Relaxed structures: LaGeSn

Films of LaGeSn with (100) faces were cut to different thicknesses. Each has the bulk's composition, and bare surfaces. The in-plane lattice was held at the bulk's, and all atoms relaxed.

The (100) surface of LaGeSn (I-4m2), 4.3 Å film, relaxed in PBE:
12
Lattice="4.3348 0 0 0 17.7597 0 0 0 15.166" pbc="T T F"
Ge 0 15.361 5.831
La 2.167 17.438 5.951
Sn 2.167 7.296 6.713
Sn 2.167 10.24 6.838
Ge 2.167 2.586 7.209
La 2.167 13.678 7.348
La 0 4.799 7.818
Ge 0 11.466 7.957
Sn 0 1.36 8.328
Sn 0 16.175 8.453
La 0 8.558 9.215
Ge 2.167 6.481 9.335

The (100) surface of LaGeSn (I-4m2), 6.5 Å film, relaxed in PBE:
18
Lattice="4.3348 0 0 0 17.7597 0 0 0 17.332" pbc="T T F"
Sn 2.167 7.136 6.188
Ge 0 15.068 6.346
La 2.167 17.4 6.552
La 0 4.575 6.769
Sn 2.167 10.238 7.09
Ge 0 11.987 7.295
Sn 0 1.516 8.666
Ge 2.167 3.329 8.666
Ge 2.167 5.967 8.666
La 0 8.267 8.666
La 2.167 13.846 8.666
Sn 0 16.305 8.666
Ge 0 11.987 10.037
Sn 2.167 10.238 10.242
La 0 4.575 10.563
La 2.167 17.4 10.78
Ge 0 15.068 10.986
Sn 2.167 7.136 11.144

The (100) surface of LaGeSn (I-4m2), 8.7 Å film, relaxed in PBE:
24
Lattice="4.3348 0 0 0 17.7597 0 0 0 19.498" pbc="T T F"
Sn 2.167 10.81 6.111
La 0 5.233 6.237
Sn 2.167 7.76 6.242
La 2.167 16.529 6.614
Ge 0 14.317 6.79
Ge 2.167 3.264 7.304
Ge 0 11.814 7.582
Sn 0 1.629 8.04
Ge 2.167 5.829 8.297
La 0 8.9 8.71
Sn 0 16.094 8.911
La 2.167 13.26 9.213
La 0 4.38 10.285
Sn 2.167 7.214 10.587
La 2.167 0.021 10.788
Ge 0 14.709 11.201
Sn 2.167 10.509 11.458
Ge 2.167 2.934 11.916
Ge 0 12.143 12.194
Ge 2.167 5.437 12.708
La 0 7.65 12.884
La 2.167 14.113 13.261
Sn 0 16.64 13.256
Sn 0 1.93 13.387
